Orthorhombic FeCd2 from first principles

This crystal was built from FeZn2 (Cmcm) by replacing Zn by Cd.

We optimised the atoms and lattice with plane-wave r2SCAN in our DFT code, keeping the symmetry. For comparison we relaxed it with the hybrid HSE06 (our DFT code) and PBEsol (our DFT code).

Computing times, on virtual CPUs of a shared AMD EPYC server
Method | k-points | One run
r2SCAN (our DFT code) | 14×9×14 | 2.6 min on 2 CPUs
PBEsol (our DFT code) | 14×9×14 | 89 s on 2 CPUs
rMS-RPBEl (VASP) | 14×9×14 | not given
r2SCAN (our DFT code, second run) | 14×9×14 | 1.8 min on 2 CPUs
HSE06 (our DFT code) | 11×7×11 | 4.6 min on 16 CPUs
PBEsol+DMFT (w2dynamics) | 12×8×12 | not given
One run is the wall time to compute the 6-atom cell from scratch, at fixed geometry with those k-points, plus any analysis of its bands, orbitals and charges, which differs between methods. DMFT's k-points and times are for primitive cells, which can have fewer atoms, and one run covers its bands and all the iterations of its loop.

A machine-learned potential finds that this structure, once disturbed, distorts and gains at least 8 meV per atom. r2SCAN tends to overstate a metal's moments. HSE06 tends to make a metal's bands too wide and its moments too large, so a GGA is often nearer to measurement. The density of states is a broadened average over interpolated bands, and can be 20% or more from the value at the Fermi level itself. Bulk FeCd2 was computed with parallel spins. At its relaxed geometry under PBEsol, the lower of two antiparallel starts ends within 15 meV per magnetic atom, so the true order is left open.

The crystal is orthorhombic (Cmcm). Its primitive cell in extended XYZ format, in Å:
6
Lattice="2.891 0 0 0 0 4.5864 1.4455 -8.0616 0" pbc="T T T"
Fe 1.446 -7.341 3.44
Fe 2.891 -0.721 1.147
Cd 1.446 -1.616 3.44
Cd 2.891 -6.446 1.147
Cd 2.891 -4.697 3.44
Cd 1.446 -3.365 1.147

Property | Method and value
Formation energy (eV/atom) | r2SCAN gives 0.207, HSE06 gives 0.121, PBEsol gives 0.233
Spin moment per atom (μB) | r2SCAN gives 0.91, HSE06 gives 0.97, PBEsol gives 0.82
Volume per atom (Å³) | r2SCAN gives 17.82, HSE06 gives 18.64, PBEsol gives 16.97
Bulk modulus (GPa) | PBEsol gives 91
Density of states at E_F (states/eV per atom) | r2SCAN gives 0.43, HSE06 gives 0.35, PBEsol gives 0.52

It has no band gap in r2SCAN, and the states at the Fermi level are mainly Fe d and Cd p. It has none in HSE06 either. Dynamical mean-field theory (PBEsol+DMFT in w2dynamics; U = 6.6 eV and J = 0.82 eV on Fe d) describes the paramagnet at 600 K. Such results depend on U and J. The paramagnet is a metal whose carriers scatter strongly off the large moments of Fe, so no mass enhancement is given. It has unscreened d moments of up to 2.4 μB.

At 0 K, r2SCAN finds no imaginary vibration at the zone centre, though the machine-learned potential SevenNet-0 finds it unstable, with imaginary vibration at the zone centre (down to 60i cm⁻¹). In r2SCAN it is unstable against its elements.